Relaxed structures: BaPbTi2O6

In BaPbTi2O6, a fraction x of the Ba atoms was replaced by Ca. Every composition used one cell of 20 atoms with 2 of these sites, and the atoms and the lattice relaxed.

BaPbTi2O6 (Pmm2), relaxed in PBE (VASP):
{"group": "Pmm2", "cell": {"a": 3.908, "b": 7.807, "c": 4.545}, "sites": [["Ba", "1a", 0, 0, 0.9202], ["O", "1c", 0.5, 0, 0.4813], ["O", "1d", 0.5, 0.5, 0.5137], ["O", "2g", 0, 0.2524, 0.4978], ["O", "2h", 0.5, 0.2475, 0.0217], ["Pb", "1b", 0, 0.5, 0.8452], ["Ti", "2h", 0.5, 0.2501, 0.4101]]}

BaPbTi2O6 (Pmm2), relaxed in SCAN (VASP) (doubtful: it relaxed to a cell whose proportions differ from the given one's by over 8%):
{"group": "Pmm2", "cell": {"a": 3.935, "b": 7.854, "c": 4.136}, "sites": [["Ba", "1a", 0, 0, 0.95], ["O", "1c", 0.5, 0, 0.4723], ["O", "1d", 0.5, 0.5, 0.5053], ["O", "2g", 0, 0.2539, 0.4883], ["O", "2h", 0.5, 0.2517, 0.9916], ["Pb", "1b", 0, 0.5, 0.8771], ["Ti", "2h", 0.5, 0.252, 0.4276]]}

BaPbTi2O6 (Pmm2), relaxed in PBE+U (SIESTA) (doubtful: it relaxed to a cell whose proportions differ from the given one's by over 8%):
{"group": "Pmm2", "cell": {"a": 4.006, "b": 8.0, "c": 4.08}, "sites": [["Ba", "1a", 0, 0, 0.955], ["O", "1c", 0.5, 0, 0.4683], ["O", "1d", 0.5, 0.5, 0.4893], ["O", "2g", 0, 0.2526, 0.4779], ["O", "2h", 0.5, 0.252, 0.9796], ["Pb", "1b", 0, 0.5, 0.9115], ["Ti", "2h", 0.5, 0.2526, 0.4402]]}

BaCaPb2Ti4O12 (Amm2), relaxed in SCAN (VASP) (doubtful: it relaxed to a cell whose proportions differ from the given one's by over 8%):
{"group": "Amm2", "cell": {"a": 7.712, "b": 7.68, "c": 8.647}, "sites": [["Ba", "2a", 0, 0, 0.024], ["Ca", "2a", 0, 0, 0.5781], ["O", "4c", 0.2503, 0, 0.7668], ["O", "4c", 0.2536, 0, 0.2311], ["O", "4d", 0, 0.2444, 0.7511], ["O", "4e", 0.5, 0.2462, 0.2445], ["O", "8f", 0.2356, 0.2215, 0.4964], ["Pb", "2b", 0.5, 0, 0.065], ["Pb", "2b", 0.5, 0, 0.5726], ["Ti", "8f", 0.2476, 0.2436, 0.2921]]}

CaPbTi2O6 (Pmm2), relaxed in SCAN (VASP):
{"group": "Pmm2", "cell": {"a": 3.748, "b": 7.584, "c": 4.5}, "sites": [["Ca", "1a", 0, 0, 0.8535], ["O", "1c", 0.5, 0, 0.5212], ["O", "1d", 0.5, 0.5, 0.5106], ["O", "2g", 0, 0.2485, 0.5196], ["O", "2h", 0.5, 0.2206, 0.017], ["Pb", "1b", 0, 0.5, 0.8473], ["Ti", "2h", 0.5, 0.2423, 0.4068]]}
